Relaxed structures: ZrTaCN

One point defect at a time was put into ZrTaCN: C-on-N antisite; Ta vacancy. The perfect cell has 36 atoms. Its lattice was held, and the atoms relaxed.

A neutral C-on-N antisite in ZrTaCN (P3m1), 36-atom cell, relaxed in PBE (VASP):
{"group": "R3m", "cell": {"a": 9.426, "c": 16.419}, "sites": [["C", "3a", 0, 0, 0.0043], ["C", "3a", 0, 0, 0.1626], ["C", "3a", 0, 0, 0.4963], ["C", "3a", 0, 0, 0.8292], ["C", "18c", 0.0001, 0.3323, 0.4963], ["N", "3a", 0, 0, 0.3367], ["N", "3a", 0, 0, 0.67], ["N", "18c", 0.0002, 0.3353, 0.0035], ["Ta", "9b", 0.2212, 0.1106, 0.4192], ["Ta", "9b", 0.2216, 0.4433, 0.7515], ["Ta", "9b", 0.2221, 0.111, 0.7531], ["Zr", "9b", 0.1109, 0.5554, 0.5825], ["Zr", "9b", 0.111, 0.222, 0.581], ["Zr", "9b", 0.1111, 0.2222, 0.2466]]}

A neutral Ta vacancy in ZrTaCN (P3m1), 36-atom cell, relaxed in PBE (VASP):
{"group": "R3m", "cell": {"a": 9.426, "c": 16.419}, "sites": [["C", "9b", 0.1019, 0.5509, 0.7189], ["C", "9b", 0.1091, 0.5546, 0.384], ["C", "9b", 0.1098, 0.5549, 0.0531], ["N", "9b", 0.0943, 0.5472, 0.5556], ["N", "9b", 0.1076, 0.5538, 0.2271], ["N", "9b", 0.11, 0.2201, 0.2251], ["Ta", "3a", 0, 0, 0.308], ["Ta", "3a", 0, 0, 0.6438], ["Ta", "18c", 0.0057, 0.3342, 0.9747], ["Zr", "9b", 0.2179, 0.1089, 0.1325], ["Zr", "9b", 0.2181, 0.1091, 0.8074], ["Zr", "9b", 0.2186, 0.1093, 0.4714]]}
